Relaxed structures: AlInO2Cl2

In AlInO2Cl2, every In atom was replaced by Sc, Cr or Ga. Each began in the structure of AlInO2Cl2, and the atoms and the lattice relaxed within its symmetry.

AlInO2Cl2 (Pmm2), relaxed in optB88-vdW (VASP):
{"group": "Pmm2", "cell": {"a": 3.348, "b": 3.835, "c": 8.081}, "sites": [["Al", "1a", 0, 0, 0.1169], ["Cl", "1b", 0, 0.5, 0.6448], ["Cl", "1c", 0.5, 0, 0.3228], ["In", "1d", 0.5, 0.5, 0.8758], ["O", "1b", 0, 0.5, 0.0654], ["O", "1c", 0.5, 0, 0.9742]]}

AlInO2Cl2 (Pmm2), relaxed in vdW-DF3-opt1 (Quantum ESPRESSO):
{"group": "Pmm2", "cell": {"a": 3.33, "b": 3.826, "c": 8.028}, "sites": [["Al", "1a", 0, 0, 0.1166], ["Cl", "1b", 0, 0.5, 0.6447], ["Cl", "1c", 0.5, 0, 0.3242], ["In", "1d", 0.5, 0.5, 0.8758], ["O", "1b", 0, 0.5, 0.0649], ["O", "1c", 0.5, 0, 0.9738]]}

AlInO2Cl2 (Pmm2), relaxed in LDA (SIESTA):
{"group": "Pmm2", "cell": {"a": 3.301, "b": 3.805, "c": 7.804}, "sites": [["Al", "1a", 0, 0, 0.1196], ["Cl", "1b", 0, 0.5, 0.6356], ["Cl", "1c", 0.5, 0, 0.3314], ["In", "1d", 0.5, 0.5, 0.8726], ["O", "1b", 0, 0.5, 0.0671], ["O", "1c", 0.5, 0, 0.9737]]}

ScAlO2Cl2 (Pmm2), relaxed in HSE06+D3 (VASP):
{"group": "Pmm2", "cell": {"a": 3.281, "b": 3.777, "c": 8.229}, "sites": [["Al", "1a", 0, 0, 0.1093], ["Cl", "1b", 0, 0.5, 0.665], ["Cl", "1c", 0.5, 0, 0.3096], ["O", "1b", 0, 0.5, 0.0549], ["O", "1c", 0.5, 0, 0.9717], ["Sc", "1d", 0.5, 0.5, 0.8894]]}

ScAlO2Cl2 (Pmm2), relaxed in rVV10 (our DFT code):
{"group": "Pmm2", "cell": {"a": 3.33, "b": 3.796, "c": 8.002}, "sites": [["Al", "1a", 0, 0, 0.1146], ["Cl", "1b", 0, 0.5, 0.652], ["Cl", "1c", 0.5, 0, 0.323], ["O", "1b", 0, 0.5, 0.0572], ["O", "1c", 0.5, 0, 0.9698], ["Sc", "1d", 0.5, 0.5, 0.8834]]}

ScAlO2Cl2 (Pmm2), relaxed in r2SCAN+D3(BJ) (our DFT code):
{"group": "Pmm2", "cell": {"a": 3.284, "b": 3.764, "c": 8.024}, "sites": [["Al", "1a", 0, 0, 0.112], ["Cl", "1b", 0, 0.5, 0.6565], ["Cl", "1c", 0.5, 0, 0.318], ["O", "1b", 0, 0.5, 0.0567], ["O", "1c", 0.5, 0, 0.9708], ["Sc", "1d", 0.5, 0.5, 0.886]]}

AlCrO2Cl2 (Pmm2), spin-polarized, relaxed in HSE06+D3 (VASP):
{"group": "Pmm2", "cell": {"a": 3.141, "b": 3.757, "c": 7.979}, "sites": [["Al", "1a", 0, 0, 0.1018], ["Cl", "1b", 0, 0.5, 0.6823], ["Cl", "1c", 0.5, 0, 0.3116], ["Cr", "1d", 0.5, 0.5, 0.8947], ["O", "1b", 0, 0.5, 0.0537], ["O", "1c", 0.5, 0, 0.9559]]}

AlCrO2Cl2 (Pmm2), spin-polarized, relaxed in r2SCAN+D3(BJ) (our DFT code):
{"group": "Pmm2", "cell": {"a": 3.147, "b": 3.755, "c": 7.773}, "sites": [["Al", "1a", 0, 0, 0.1043], ["Cl", "1b", 0, 0.5, 0.6735], ["Cl", "1c", 0.5, 0, 0.3202], ["Cr", "1d", 0.5, 0.5, 0.8916], ["O", "1b", 0, 0.5, 0.0557], ["O", "1c", 0.5, 0, 0.9547]]}

AlGaO2Cl2 (Pmm2), relaxed in rVV10 (our DFT code):
{"group": "Pmm2", "cell": {"a": 3.258, "b": 3.694, "c": 7.859}, "sites": [["Al", "1a", 0, 0, 0.1116], ["Cl", "1b", 0, 0.5, 0.6654], ["Cl", "1c", 0.5, 0, 0.3255], ["Ga", "1d", 0.5, 0.5, 0.8828], ["O", "1b", 0, 0.5, 0.0573], ["O", "1c", 0.5, 0, 0.9573]]}

AlGaO2Cl2 (Pmm2), relaxed in r2SCAN+D3(BJ) (our DFT code):
{"group": "Pmm2", "cell": {"a": 3.194, "b": 3.663, "c": 7.855}, "sites": [["Al", "1a", 0, 0, 0.1079], ["Cl", "1b", 0, 0.5, 0.6729], ["Cl", "1c", 0.5, 0, 0.3201], ["Ga", "1d", 0.5, 0.5, 0.8874], ["O", "1b", 0, 0.5, 0.0554], ["O", "1c", 0.5, 0, 0.9562]]}

AlGaO2Cl2 (Pmm2), relaxed in optB88-vdW (VASP):
{"group": "Pmm2", "cell": {"a": 3.228, "b": 3.692, "c": 7.854}, "sites": [["Al", "1a", 0, 0, 0.1101], ["Cl", "1b", 0, 0.5, 0.6681], ["Cl", "1c", 0.5, 0, 0.3235], ["Ga", "1d", 0.5, 0.5, 0.8847], ["O", "1b", 0, 0.5, 0.0566], ["O", "1c", 0.5, 0, 0.9571]]}

AlGaO2Cl2 (Pmm2), relaxed in vdW-DF3-opt1 (Quantum ESPRESSO):
{"group": "Pmm2", "cell": {"a": 3.208, "b": 3.68, "c": 7.801}, "sites": [["Al", "1a", 0, 0, 0.1098], ["Cl", "1b", 0, 0.5, 0.6682], ["Cl", "1c", 0.5, 0, 0.325], ["Ga", "1d", 0.5, 0.5, 0.8848], ["O", "1b", 0, 0.5, 0.056], ["O", "1c", 0.5, 0, 0.9563]]}

AlGaO2Cl2 (Pmm2), relaxed in LDA (SIESTA):
{"group": "Pmm2", "cell": {"a": 3.177, "b": 3.662, "c": 7.589}, "sites": [["Al", "1a", 0, 0, 0.1125], ["Cl", "1b", 0, 0.5, 0.66], ["Cl", "1c", 0.5, 0, 0.3319], ["Ga", "1d", 0.5, 0.5, 0.8818], ["O", "1b", 0, 0.5, 0.0583], ["O", "1c", 0.5, 0, 0.9554]]}

AlGaO2Cl2 (Pmm2), held on the lattice of AlInO2Cl2, relaxed in HSE06+D3 (VASP):
{"group": "Pmm2", "cell": {"a": 3.311, "b": 3.819, "c": 8.275}, "sites": [["Al", "1a", 0, 0, 0.0978], ["Cl", "1b", 0, 0.5, 0.6961], ["Cl", "1c", 0.5, 0, 0.2979], ["Ga", "1d", 0.5, 0.5, 0.8988], ["O", "1b", 0, 0.5, 0.0494], ["O", "1c", 0.5, 0, 0.9599]]}

AlGaO2Cl2 (Pmm2), held on the lattice of AlInO2Cl2, relaxed in rVV10 (our DFT code):
{"group": "Pmm2", "cell": {"a": 3.375, "b": 3.842, "c": 8.076}, "sites": [["Al", "1a", 0, 0, 0.1042], ["Cl", "1b", 0, 0.5, 0.6802], ["Cl", "1c", 0.5, 0, 0.312], ["Ga", "1d", 0.5, 0.5, 0.8913], ["O", "1b", 0, 0.5, 0.0525], ["O", "1c", 0.5, 0, 0.9598]]}

AlGaO2Cl2 (Pmm2), held on the lattice of AlInO2Cl2, relaxed in r2SCAN+D3(BJ) (our DFT code):
{"group": "Pmm2", "cell": {"a": 3.312, "b": 3.814, "c": 8.087}, "sites": [["Al", "1a", 0, 0, 0.1001], ["Cl", "1b", 0, 0.5, 0.6887], ["Cl", "1c", 0.5, 0, 0.3055], ["Ga", "1d", 0.5, 0.5, 0.8962], ["O", "1b", 0, 0.5, 0.051], ["O", "1c", 0.5, 0, 0.9586]]}
